Relaxed structures: LaLuO3

In LaLuO3, a fraction x of the Lu atoms was replaced by Y. Every composition used one cell of 10 atoms with 2 of these sites, and the atoms and the lattice relaxed.

LaLuO3 (R-3), relaxed in r2SCAN (VASP):
{"group": "R-3", "cell": {"a": 5.901, "c": 15.467}, "sites": [["La", "6c", 0, 0, 0.1324], ["Lu", "6c", 0, 0, 0.352], ["O", "18f", 0.0258, 0.7228, 0.2536]]}

LaLuO3 (R-3), relaxed in PBEsol (VASP):
{"group": "R-3", "cell": {"a": 5.868, "c": 15.304}, "sites": [["La", "6c", 0, 0, 0.1325], ["Lu", "6c", 0, 0, 0.3524], ["O", "18f", 0.0264, 0.3022, 0.2531]]}

LaLuO3 (R-3), relaxed in OFR2 (VASP):
{"group": "R-3", "cell": {"a": 5.864, "c": 15.317}, "sites": [["La", "6c", 0, 0, 0.1321], ["Lu", "6c", 0, 0, 0.3522], ["O", "18f", 0.0268, 0.7239, 0.2532]]}

LaLuO3 (R-3), relaxed in WC (SIESTA):
{"group": "R-3", "cell": {"a": 5.884, "c": 15.311}, "sites": [["La", "6c", 0, 0, 0.1317], ["Lu", "6c", 0, 0, 0.3528], ["O", "18f", 0.0281, 0.3016, 0.2532]]}

La2YLuO6 (R3), relaxed in PBEsol (VASP):
{"group": "R3", "cell": {"a": 5.91, "c": 15.303}, "sites": [["La", "3a", 0, 0, 0.1326], ["La", "3a", 0, 0, 0.8665], ["Lu", "3a", 0, 0, 0.3529], ["O", "9b", 0.0186, 0.7228, 0.2532], ["O", "9b", 0.0562, 0.3622, 0.4142], ["Y", "3a", 0, 0, 0.6457]]}

La2YLuO6 (R3), relaxed in OFR2 (VASP):
{"group": "R3", "cell": {"a": 5.909, "c": 15.317}, "sites": [["La", "3a", 0, 0, 0.1323], ["La", "3a", 0, 0, 0.8667], ["Lu", "3a", 0, 0, 0.3527], ["O", "9b", 0.0183, 0.7223, 0.2533], ["O", "9b", 0.0558, 0.3612, 0.4142], ["Y", "3a", 0, 0, 0.6458]]}

La2YLuO6 (R3), relaxed in WC (SIESTA):
{"group": "R3", "cell": {"a": 5.93, "c": 15.305}, "sites": [["La", "3a", 0, 0, 0.1328], ["La", "3a", 0, 0, 0.8682], ["Lu", "3a", 0, 0, 0.6467], ["O", "9b", 0.029, 0.304, 0.2524], ["O", "9b", 0.0581, 0.6862, 0.4134], ["Y", "3a", 0, 0, 0.3549]]}

LaYO3 (R-3), relaxed in r2SCAN (VASP):
{"group": "R-3", "cell": {"a": 5.985, "c": 15.497}, "sites": [["La", "6c", 0, 0, 0.1336], ["O", "18f", 0.0195, 0.7201, 0.2528], ["Y", "6c", 0, 0, 0.354]]}

LaYO3 (R-3), relaxed in OFR2 (VASP):
{"group": "R-3", "cell": {"a": 5.952, "c": 15.337}, "sites": [["La", "6c", 0, 0, 0.1334], ["O", "18f", 0.0198, 0.2988, 0.2525], ["Y", "6c", 0, 0, 0.3545]]}

LaYO3 (R-3), relaxed in WC (SIESTA):
{"group": "R-3", "cell": {"a": 5.973, "c": 15.321}, "sites": [["La", "6c", 0, 0, 0.1329], ["O", "18f", 0.0208, 0.7235, 0.2526], ["Y", "6c", 0, 0, 0.3551]]}
